Computed properties of Ba5SnS6 (C2/m)

The starting structure is a calculated one from the Alexandria database (agm006121922).

How was it computed?
HSE06: hybrid DFT (our DFT code), gave the structure
r2SCAN: meta-GGA DFT (our DFT code), relaxed for itself
PET-OMat-S: machine-learned potential, relaxed for itself
SCAN+rVV10: meta-GGA DFT (VASP), at the HSE06 geometry

Computing times, on virtual CPUs of a shared AMD EPYC server
Method | k-points | One run
HSE06 (our DFT code) | 4×4×4 | 66 s on 4 CPUs
r2SCAN (our DFT code) | 4×4×4 | 64 s on 1 CPU
SCAN+rVV10 (VASP) | 4×4×4 | not given
r2SCAN+SOC (our DFT code) | 4×4×4 | 94 s on 2 CPUs
PET-OMat-S | n/a | under 1 s on 1 CPU
One run is the wall time to compute the 12-atom cell from scratch, at fixed geometry with those k-points, plus any analysis of its bands, orbitals and charges, which differs between methods.

The formation energy's elemental references include the S8 molecule. SCAN+rVV10 is the meta-GGA SCAN with nonlocal correlation for dispersion forces. SCAN+rVV10 typically makes a semiconductor's gap 0.8 eV too narrow.

What does the calculation predict?
Band gap (eV): HSE06 gives 2.59, r2SCAN gives 2.18, SCAN+rVV10 gives 2.18
Formation energy (eV/atom): HSE06 gives −1.970, r2SCAN gives −2.085, PET-OMat-S gives −1.790
Volume per atom (Å³): HSE06 gives 31.55, r2SCAN gives 31.79, PET-OMat-S gives 32.26
Bulk modulus (GPa): PET-OMat-S gives 41
Shear modulus (GPa): PET-OMat-S gives 24
Debye temperature from elasticity (K): PET-OMat-S gives 246
Highest TO phonon at Γ (cm⁻¹): PET-OMat-S gives 224

In HSE06 the gap is indirect.

What is known of its stability?
At 0 K, PBEsol in our DFT code finds a vibration that is very soft or unstable.

Where are the atoms?
The crystal is monoclinic, C2/m (No. 12), with a = 7.743 Å, b = 13.409 Å, c = 7.736 Å, β = 109.5°. Its sites are S 4i (0.742, 0, 0.256), 8j (0.257, 0.1615, 0.255); Sn 2d (0, 1/2, 1/2); Ba 2a (0, 0, 0), 4g (0, 0.3347, 0), 4h (0, 0.1669, 1/2). Ba has 6 S at 3.14 to 3.26 Å; Sn has 6 S at 3.07 Å.